Orthorhombic IrRuRh4Ni2Al8 from first principles

IrRuRh4Ni2Al8 was built from RuRh2NiAl4 (Amm2; itself made from RuAl by substitution) by replacing 50% of the Ru by Ir in an ordered pattern.

How was it computed?
We optimised the atoms and lattice with plane-wave r2SCAN in VASP, keeping the symmetry. We then ran RPA@r2SCAN (VASP) on the result. For comparison we relaxed it with PBEsol (Quantum ESPRESSO).

Computing times, on virtual CPUs of a shared Intel Xeon server
Method | k-points | One run
r2SCAN (VASP) | 6×6×6 | not given
r2SCAN (GPAW) | 6×6×6 | 15 min on 8 CPUs
PBEsol (Quantum ESPRESSO) | 6×6×6 | not given
RPA@r2SCAN (VASP) | n/a | not given
One run is the wall time to compute the 16-atom cell from scratch, at fixed geometry with those k-points, plus any analysis of its bands, orbitals and charges, which differs between methods. The RPA's time for a cell covers about twenty starts of its program, on the primitive cell and several k-meshes, which count as one run.

The properties listed below are for a state with no moment on Ni. The RPA's numerical error is about 5 meV per atom in a crystal with a clear gap and 15 in one without, or at times three times that, so it doesn't resolve smaller differences. Its formation energies count from magnetic elements whose own energies can be 0.1 to 0.2 eV per atom off. The density of states is a broadened average over interpolated bands, and can be 20% or more from the value at the Fermi level itself.

Where are the atoms?
data_IrRuRh4Ni2Al8
_symmetry_space_group_name_H-M 'Imm2'
_symmetry_Int_Tables_number 44
_cell_length_a 5.919
_cell_length_b 8.36
_cell_length_c 8.362
_cell_angle_alpha 90
_cell_angle_beta 90
_cell_angle_gamma 90
loop_
_atom_site_label
_atom_site_fract_x
_atom_site_fract_y
_atom_site_fract_z
Al1 0.2559 0 0.2512
Al2 0.2481 0 0.7481
Al3 0.2494 0.2517 0.0001
Ni1 0 0.2494 0.7513
Ir1 0 0 0.9981
Ru1 0.5 0 0.4982
Rh1 0 0 0.5015
Rh2 0.5 0 0.0002
Rh3 0 0.2487 0.2503

What is known of its stability?
At 0 K, the machine-learned potential MACE-MPA-0 finds no imaginary vibration at the zone centre.

What does the calculation predict?
Method | Formation energy (eV/atom) | Volume per atom (Å³) | Density of states within 0.4 eV of E_F (states/eV per atom)
r2SCAN | −0.985 | 12.93 | 0.36
PBEsol | −0.900 | 12.88 | 0.38
RPA@r2SCAN | −0.905 | n/a | n/a

It has no band gap in r2SCAN, and the states at the Fermi level are mainly Rh d and Ni d.